Relaxed structures: GaAl3P3As

In GaAl3P3As, every Ga atom was replaced by B or In. Each began in the structure of GaAl3P3As, and the atoms and the lattice relaxed within its symmetry.

GaAl3P3As (Pm), relaxed in HSE06 (our DFT code):
{"group": "Pm", "cell": {"a": 6.408, "b": 3.901, "c": 6.75, "beta": 90.01}, "sites": [["Al", "1a", 0.4951, 0, 0.6669], ["Al", "1a", 0.9941, 0, 0.3405], ["Al", "1b", 0.9937, 0.5, 0.8262], ["As", "1b", 0.1231, 0.5, 0.1657], ["Ga", "1b", 0.5062, 0.5, 0.1664], ["P", "1a", 0.1226, 0, 0.6679], ["P", "1a", 0.6235, 0, 0.3358], ["P", "1b", 0.6217, 0.5, 0.8305]]}

GaAl3P3As (Pm), relaxed in optB88-vdW (VASP):
{"group": "Pm", "cell": {"a": 6.451, "b": 3.92, "c": 6.783, "beta": 90.02}, "sites": [["Al", "1a", 0.4944, 0, 0.6671], ["Al", "1a", 0.994, 0, 0.3412], ["Al", "1b", 0.9933, 0.5, 0.8255], ["As", "1b", 0.1226, 0.5, 0.1656], ["Ga", "1b", 0.5064, 0.5, 0.1663], ["P", "1a", 0.1228, 0, 0.6681], ["P", "1a", 0.6243, 0, 0.3368], ["P", "1b", 0.6222, 0.5, 0.8295]]}

GaAl3P3As (Pm), relaxed in r2SCAN+SOC (our DFT code):
{"group": "Pm", "cell": {"a": 6.41, "b": 3.898, "c": 6.744, "beta": 90.02}, "sites": [["Al", "1a", 0.4949, 0, 0.667], ["Al", "1a", 0.9942, 0, 0.3401], ["Al", "1b", 0.9938, 0.5, 0.8265], ["As", "1b", 0.1235, 0.5, 0.1658], ["Ga", "1b", 0.5057, 0.5, 0.1664], ["P", "1a", 0.1226, 0, 0.6678], ["P", "1a", 0.6234, 0, 0.3354], ["P", "1b", 0.6219, 0.5, 0.831]]}

GaAl3P3As (Pm), relaxed in LDA (CP2K):
{"group": "Pm", "cell": {"a": 6.356, "b": 3.863, "c": 6.682, "beta": 90.02}, "sites": [["Al", "1a", 0.4947, 0, 0.667], ["Al", "1a", 0.9942, 0, 0.3403], ["Al", "1b", 0.9936, 0.5, 0.8264], ["As", "1b", 0.1234, 0.5, 0.1657], ["Ga", "1b", 0.506, 0.5, 0.1664], ["P", "1a", 0.1226, 0, 0.668], ["P", "1a", 0.6236, 0, 0.3355], ["P", "1b", 0.6218, 0.5, 0.8308]]}

BAl3P3As (Pm), relaxed in PBEsol (our DFT code):
{"group": "Pm", "cell": {"a": 6.193, "b": 3.691, "c": 6.506, "beta": 90.0}, "sites": [["Al", "1a", 0.4933, 0, 0.6692], ["Al", "1a", 0.9918, 0, 0.3261], ["Al", "1b", 0.9907, 0.5, 0.8382], ["As", "1b", 0.1677, 0.5, 0.165], ["B", "1b", 0.5066, 0.5, 0.1638], ["P", "1a", 0.1127, 0, 0.6609], ["P", "1a", 0.6067, 0, 0.3055], ["P", "1b", 0.6105, 0.5, 0.8714]]}

BAl3P3As (Pm), relaxed in r2SCAN (our DFT code):
{"group": "Pm", "cell": {"a": 6.206, "b": 3.712, "c": 6.519, "beta": 90.03}, "sites": [["Al", "1a", 0.4927, 0, 0.3306], ["Al", "1a", 0.9934, 0, 0.6726], ["Al", "1b", 0.9911, 0.5, 0.1623], ["As", "1b", 0.1651, 0.5, 0.8348], ["B", "1b", 0.5056, 0.5, 0.8376], ["P", "1a", 0.1129, 0, 0.3377], ["P", "1a", 0.6084, 0, 0.693], ["P", "1b", 0.6109, 0.5, 0.1313]]}

BAl3P3As (Pm), relaxed in optB88-vdW (VASP):
{"group": "Pm", "cell": {"a": 6.239, "b": 3.731, "c": 6.543, "beta": 90.05}, "sites": [["Al", "1a", 0.4918, 0, 0.3304], ["Al", "1a", 0.993, 0, 0.6721], ["Al", "1b", 0.9906, 0.5, 0.1627], ["As", "1b", 0.1655, 0.5, 0.8347], ["B", "1b", 0.5071, 0.5, 0.8381], ["P", "1a", 0.1124, 0, 0.3375], ["P", "1a", 0.6088, 0, 0.693], ["P", "1b", 0.6109, 0.5, 0.1316]]}

BAl3P3As (Pm), relaxed in r2SCAN+SOC (our DFT code):
{"group": "Pm", "cell": {"a": 6.206, "b": 3.711, "c": 6.519, "beta": 90.03}, "sites": [["Al", "1a", 0.4927, 0, 0.3306], ["Al", "1a", 0.9934, 0, 0.6726], ["Al", "1b", 0.9911, 0.5, 0.1623], ["As", "1b", 0.1651, 0.5, 0.8348], ["B", "1b", 0.5056, 0.5, 0.8376], ["P", "1a", 0.1128, 0, 0.3378], ["P", "1a", 0.6084, 0, 0.693], ["P", "1b", 0.6109, 0.5, 0.1312]]}

BAl3P3As (Pm), relaxed in LDA (CP2K):
{"group": "Pm", "cell": {"a": 6.149, "b": 3.666, "c": 6.454, "beta": 90.01}, "sites": [["Al", "1a", 0.4926, 0, 0.3305], ["Al", "1a", 0.9924, 0, 0.6738], ["Al", "1b", 0.991, 0.5, 0.1618], ["As", "1b", 0.1668, 0.5, 0.8348], ["B", "1b", 0.5069, 0.5, 0.8365], ["P", "1a", 0.1123, 0, 0.3388], ["P", "1a", 0.6073, 0, 0.694], ["P", "1b", 0.6108, 0.5, 0.1297]]}

InAl3P3As (Pm), relaxed in HSE06 (our DFT code):
{"group": "Pm", "cell": {"a": 6.513, "b": 3.972, "c": 6.892, "beta": 90.05}, "sites": [["Al", "1a", 0.4959, 0, 0.6672], ["Al", "1a", 0.9951, 0, 0.3452], ["Al", "1b", 0.9942, 0.5, 0.8218], ["As", "1b", 0.1036, 0.5, 0.1645], ["In", "1b", 0.5048, 0.5, 0.1649], ["P", "1a", 0.1266, 0, 0.6691], ["P", "1a", 0.6328, 0, 0.3523], ["P", "1b", 0.627, 0.5, 0.8149]]}

InAl3P3As (Pm), relaxed in PBEsol (our DFT code):
{"group": "Pm", "cell": {"a": 6.502, "b": 3.966, "c": 6.873, "beta": 90.07}, "sites": [["Al", "1a", 0.4953, 0, 0.6674], ["Al", "1a", 0.9956, 0, 0.3454], ["Al", "1b", 0.9941, 0.5, 0.8217], ["As", "1b", 0.1038, 0.5, 0.1644], ["In", "1b", 0.5048, 0.5, 0.1647], ["P", "1a", 0.1266, 0, 0.6696], ["P", "1a", 0.6329, 0, 0.3521], ["P", "1b", 0.6269, 0.5, 0.8147]]}

InAl3P3As (Pm), relaxed in r2SCAN (our DFT code):
{"group": "Pm", "cell": {"a": 6.52, "b": 3.972, "c": 6.892, "beta": 90.06}, "sites": [["Al", "1a", 0.4958, 0, 0.6672], ["Al", "1a", 0.9951, 0, 0.345], ["Al", "1b", 0.9943, 0.5, 0.8221], ["As", "1b", 0.1033, 0.5, 0.1645], ["In", "1b", 0.5043, 0.5, 0.1648], ["P", "1a", 0.1268, 0, 0.669], ["P", "1a", 0.6332, 0, 0.3526], ["P", "1b", 0.6273, 0.5, 0.8147]]}

InAl3P3As (Pm), relaxed in r2SCAN+SOC (our DFT code):
{"group": "Pm", "cell": {"a": 6.52, "b": 3.972, "c": 6.892, "beta": 90.06}, "sites": [["Al", "1a", 0.4958, 0, 0.6672], ["Al", "1a", 0.9951, 0, 0.345], ["Al", "1b", 0.9943, 0.5, 0.8221], ["As", "1b", 0.1034, 0.5, 0.1645], ["In", "1b", 0.5043, 0.5, 0.1648], ["P", "1a", 0.1268, 0, 0.669], ["P", "1a", 0.6331, 0, 0.3525], ["P", "1b", 0.6273, 0.5, 0.8148]]}

InAl3P3As (Pm), relaxed in LDA (CP2K):
{"group": "Pm", "cell": {"a": 6.46, "b": 3.936, "c": 6.823, "beta": 90.06}, "sites": [["Al", "1a", 0.4951, 0, 0.6675], ["Al", "1a", 0.9957, 0, 0.3452], ["Al", "1b", 0.9943, 0.5, 0.8219], ["As", "1b", 0.1032, 0.5, 0.1645], ["In", "1b", 0.5045, 0.5, 0.1646], ["P", "1a", 0.1266, 0, 0.6694], ["P", "1a", 0.6333, 0, 0.3527], ["P", "1b", 0.6272, 0.5, 0.8142]]}

InAl3P3As (Pm), held on the lattice of GaAl3P3As, relaxed in HSE06 (our DFT code):
{"group": "Pm", "cell": {"a": 6.408, "b": 3.901, "c": 6.75, "beta": 90.01}, "sites": [["Al", "1a", 0.495, 0, 0.6677], ["Al", "1a", 0.9958, 0, 0.3459], ["Al", "1b", 0.9939, 0.5, 0.8216], ["As", "1b", 0.1032, 0.5, 0.1644], ["In", "1b", 0.5041, 0.5, 0.1641], ["P", "1a", 0.1272, 0, 0.6703], ["P", "1a", 0.6333, 0, 0.3523], ["P", "1b", 0.6274, 0.5, 0.8137]]}

InAl3P3As (Pm), held on the lattice of GaAl3P3As, relaxed in PBEsol (our DFT code):
{"group": "Pm", "cell": {"a": 6.397, "b": 3.893, "c": 6.733, "beta": 90.02}, "sites": [["Al", "1a", 0.4945, 0, 0.6679], ["Al", "1a", 0.9963, 0, 0.3461], ["Al", "1b", 0.9937, 0.5, 0.8215], ["As", "1b", 0.1034, 0.5, 0.1642], ["In", "1b", 0.5041, 0.5, 0.1638], ["P", "1a", 0.1272, 0, 0.6709], ["P", "1a", 0.6335, 0, 0.3521], ["P", "1b", 0.6274, 0.5, 0.8135]]}

InAl3P3As (Pm), held on the lattice of GaAl3P3As, relaxed in r2SCAN (our DFT code):
{"group": "Pm", "cell": {"a": 6.41, "b": 3.898, "c": 6.744, "beta": 90.02}, "sites": [["Al", "1a", 0.4949, 0, 0.6678], ["Al", "1a", 0.9957, 0, 0.3456], ["Al", "1b", 0.9941, 0.5, 0.8219], ["As", "1b", 0.103, 0.5, 0.1645], ["In", "1b", 0.5035, 0.5, 0.164], ["P", "1a", 0.1274, 0, 0.6702], ["P", "1a", 0.6337, 0, 0.3525], ["P", "1b", 0.6278, 0.5, 0.8135]]}

InAl3P3As (Pm), held on the lattice of GaAl3P3As, relaxed in r2SCAN+SOC (our DFT code):
{"group": "Pm", "cell": {"a": 6.41, "b": 3.898, "c": 6.744, "beta": 90.02}, "sites": [["Al", "1a", 0.4949, 0, 0.6678], ["Al", "1a", 0.9957, 0, 0.3456], ["Al", "1b", 0.9941, 0.5, 0.8219], ["As", "1b", 0.103, 0.5, 0.1645], ["In", "1b", 0.5035, 0.5, 0.164], ["P", "1a", 0.1274, 0, 0.6702], ["P", "1a", 0.6336, 0, 0.3524], ["P", "1b", 0.6278, 0.5, 0.8136]]}

InAl3P3As (Pm), held on the lattice of GaAl3P3As, relaxed in LDA (CP2K):
{"group": "Pm", "cell": {"a": 6.356, "b": 3.863, "c": 6.682, "beta": 90.02}, "sites": [["Al", "1a", 0.4942, 0, 0.668], ["Al", "1a", 0.9964, 0, 0.346], ["Al", "1b", 0.9939, 0.5, 0.8217], ["As", "1b", 0.1027, 0.5, 0.1644], ["In", "1b", 0.5038, 0.5, 0.1636], ["P", "1a", 0.1273, 0, 0.6707], ["P", "1a", 0.634, 0, 0.3527], ["P", "1b", 0.6278, 0.5, 0.8129]]}
